Relaxed structures: HfGeO4

Films of HfGeO4 were cut with (010) or (100) faces. Each has the bulk's composition, and bare surfaces. Indices refer to the conventional cell of the ordered crystal (Cmmm). The in-plane lattice was held at the bulk's, and all atoms relaxed.

HfGeO4 (Cmmm), relaxed in PBE (Quantum ESPRESSO):
{"group": "Cmmm", "cell": {"a": 6.57, "b": 6.713, "c": 3.081}, "sites": [["Ge", "2a", 0, 0, 0], ["Hf", "2c", 0, 0.5, 0.5], ["O", "4g", 0.2087, 0.5, 0], ["O", "4j", 0, 0.1844, 0.5]]}

The (100) surface of HfGeO4 (Cmmm), 9.8 Å film, relaxed in PBE (Quantum ESPRESSO):
18
Lattice="3.0814 0 0 0 6.7132 0 0 0 22.2962" pbc="T T F"
O 0 0 6.552
Hf 1.541 0 7.745
O 1.541 2.176 7.686
O 1.541 4.538 7.686
Ge 0 3.357 7.947
O 0 0 9.273
O 0 3.357 9.762
Ge 0 0 11.148
O 1.541 1.284 11.148
Hf 1.541 3.357 11.148
O 1.541 5.429 11.148
O 0 3.357 12.534
O 0 0 13.024
Ge 0 3.357 14.349
Hf 1.541 0 14.551
O 1.541 2.176 14.61
O 1.541 4.538 14.61
O 0 0 15.744
